Relaxed structures: MgGa2Se4

In MgGa2Se4, every Mg atom was replaced by Ni, Zn or Cd. Each began in the structure of MgGa2Se4, and the atoms and the lattice relaxed within its symmetry.

MgGa2Se4 (P-42m), relaxed in PBEsol (our DFT code):
{"group": "P-42m", "cell": {"a": 5.459, "c": 5.837}, "sites": [["Ga", "2f", 0, 0.5, 0.5], ["Mg", "1a", 0, 0, 0], ["Se", "4n", 0.2732, 0.2732, 0.2485]]}

MgGa2Se4 (P-42m), relaxed in AM05 (VASP):
{"group": "P-42m", "cell": {"a": 5.478, "c": 5.904}, "sites": [["Ga", "2f", 0, 0.5, 0.5], ["Mg", "1a", 0, 0, 0], ["Se", "4n", 0.2708, 0.2708, 0.2518]]}

MgGa2Se4 (P-42m), relaxed in SCAN+rVV10 (VASP):
{"group": "P-42m", "cell": {"a": 5.469, "c": 5.842}, "sites": [["Ga", "2f", 0, 0.5, 0.5], ["Mg", "1a", 0, 0, 0], ["Se", "4n", 0.27, 0.27, 0.2496]]}

MgGa2Se4 (P-42m), relaxed in r2SCAN50 (VASP):
{"group": "P-42m", "cell": {"a": 5.425, "c": 5.875}, "sites": [["Ga", "2f", 0, 0.5, 0.5], ["Mg", "1a", 0, 0, 0], ["Se", "4n", 0.2667, 0.2667, 0.2554]]}

MgGa2Se4 (P-42m), relaxed in WC (SIESTA):
{"group": "P-42m", "cell": {"a": 5.489, "c": 5.823}, "sites": [["Ga", "2f", 0, 0.5, 0.5], ["Mg", "1a", 0, 0, 0], ["Se", "4n", 0.2765, 0.2765, 0.2445]]}

NiGa2Se4 (P-42m), spin-polarized, relaxed in AM05 (VASP):
{"group": "P-42m", "cell": {"a": 5.348, "c": 5.563}, "sites": [["Ga", "2f", 0, 0.5, 0.5], ["Ni", "1a", 0, 0, 0], ["Se", "4n", 0.2591, 0.2591, 0.227]]}

NiGa2Se4 (P-42m), spin-polarized, relaxed in r2SCAN (our DFT code):
{"group": "P-42m", "cell": {"a": 5.373, "c": 5.727}, "sites": [["Ga", "2f", 0, 0.5, 0.5], ["Ni", "1a", 0, 0, 0], ["Se", "4n", 0.2577, 0.2577, 0.2377]]}

NiGa2Se4 (P-42m), spin-polarized, relaxed in SCAN+rVV10 (VASP):
{"group": "P-42m", "cell": {"a": 5.336, "c": 5.695}, "sites": [["Ga", "2f", 0, 0.5, 0.5], ["Ni", "1a", 0, 0, 0], ["Se", "4n", 0.259, 0.259, 0.235]]}

NiGa2Se4 (P-42m), spin-polarized, relaxed in HSE06 (our DFT code):
{"group": "P-42m", "cell": {"a": 5.397, "c": 5.815}, "sites": [["Ga", "2f", 0, 0.5, 0.5], ["Ni", "1a", 0, 0, 0], ["Se", "4n", 0.2594, 0.2594, 0.2433]]}

NiGa2Se4 (P-42m), spin-polarized, relaxed in WC (SIESTA):
{"group": "P-42m", "cell": {"a": 5.379, "c": 5.443}, "sites": [["Ga", "2f", 0, 0.5, 0.5], ["Ni", "1a", 0, 0, 0], ["Se", "4n", 0.2655, 0.2655, 0.2181]]}

ZnGa2Se4 (P-42m), relaxed in PBEsol (our DFT code):
{"group": "P-42m", "cell": {"a": 5.428, "c": 5.554}, "sites": [["Ga", "2f", 0, 0.5, 0.5], ["Se", "4n", 0.2697, 0.2697, 0.2332], ["Zn", "1a", 0, 0, 0]]}

ZnGa2Se4 (P-42m), relaxed in SCAN+rVV10 (VASP):
{"group": "P-42m", "cell": {"a": 5.438, "c": 5.573}, "sites": [["Ga", "2f", 0, 0.5, 0.5], ["Se", "4n", 0.2674, 0.2674, 0.2359], ["Zn", "1a", 0, 0, 0]]}

ZnGa2Se4 (P-42m), relaxed in WC (SIESTA):
{"group": "P-42m", "cell": {"a": 5.455, "c": 5.53}, "sites": [["Ga", "2f", 0, 0.5, 0.5], ["Se", "4n", 0.2725, 0.2725, 0.2287], ["Zn", "1a", 0, 0, 0]]}

CdGa2Se4 (P-42m), relaxed in AM05 (VASP):
{"group": "P-42m", "cell": {"a": 5.5, "c": 5.978}, "sites": [["Cd", "1a", 0, 0, 0], ["Ga", "2f", 0, 0.5, 0.5], ["Se", "4n", 0.275, 0.275, 0.256]]}

CdGa2Se4 (P-42m), relaxed in SCAN+rVV10 (VASP):
{"group": "P-42m", "cell": {"a": 5.493, "c": 5.914}, "sites": [["Cd", "1a", 0, 0, 0], ["Ga", "2f", 0, 0.5, 0.5], ["Se", "4n", 0.2756, 0.2756, 0.2544]]}

CdGa2Se4 (P-42m), relaxed in r2SCAN50 (VASP):
{"group": "P-42m", "cell": {"a": 5.448, "c": 5.995}, "sites": [["Cd", "1a", 0, 0, 0], ["Ga", "2f", 0, 0.5, 0.5], ["Se", "4n", 0.2712, 0.2712, 0.2619]]}

CdGa2Se4 (P-42m), relaxed in WC (SIESTA):
{"group": "P-42m", "cell": {"a": 5.503, "c": 5.853}, "sites": [["Cd", "1a", 0, 0, 0], ["Ga", "2f", 0, 0.5, 0.5], ["Se", "4n", 0.2805, 0.2805, 0.2466]]}

CdGa2Se4 (P-42m), held on the lattice of MgGa2Se4, relaxed in PBEsol (our DFT code):
{"group": "P-42m", "cell": {"a": 5.458, "c": 5.838}, "sites": [["Cd", "1a", 0, 0, 0], ["Ga", "2f", 0, 0.5, 0.5], ["Se", "4n", 0.2787, 0.2787, 0.25]]}

CdGa2Se4 (P-42m), held on the lattice of MgGa2Se4, relaxed in AM05 (VASP):
{"group": "P-42m", "cell": {"a": 5.479, "c": 5.903}, "sites": [["Cd", "1a", 0, 0, 0], ["Ga", "2f", 0, 0.5, 0.5], ["Se", "4n", 0.2767, 0.2767, 0.2535]]}

CdGa2Se4 (P-42m), held on the lattice of MgGa2Se4, relaxed in r2SCAN (our DFT code):
{"group": "P-42m", "cell": {"a": 5.484, "c": 5.911}, "sites": [["Cd", "1a", 0, 0, 0], ["Ga", "2f", 0, 0.5, 0.5], ["Se", "4n", 0.2752, 0.2752, 0.2553]]}

CdGa2Se4 (P-42m), held on the lattice of MgGa2Se4, relaxed in SCAN+rVV10 (VASP):
{"group": "P-42m", "cell": {"a": 5.469, "c": 5.843}, "sites": [["Cd", "1a", 0, 0, 0], ["Ga", "2f", 0, 0.5, 0.5], ["Se", "4n", 0.2772, 0.2772, 0.2521]]}

CdGa2Se4 (P-42m), held on the lattice of MgGa2Se4, relaxed in HSE06 (our DFT code):
{"group": "P-42m", "cell": {"a": 5.491, "c": 5.936}, "sites": [["Cd", "1a", 0, 0, 0], ["Ga", "2f", 0, 0.5, 0.5], ["Se", "4n", 0.2745, 0.2745, 0.2564]]}

CdGa2Se4 (P-42m), held on the lattice of MgGa2Se4, relaxed in WC (SIESTA):
{"group": "P-42m", "cell": {"a": 5.49, "c": 5.822}, "sites": [["Cd", "1a", 0, 0, 0], ["Ga", "2f", 0, 0.5, 0.5], ["Se", "4n", 0.2812, 0.2812, 0.2454]]}
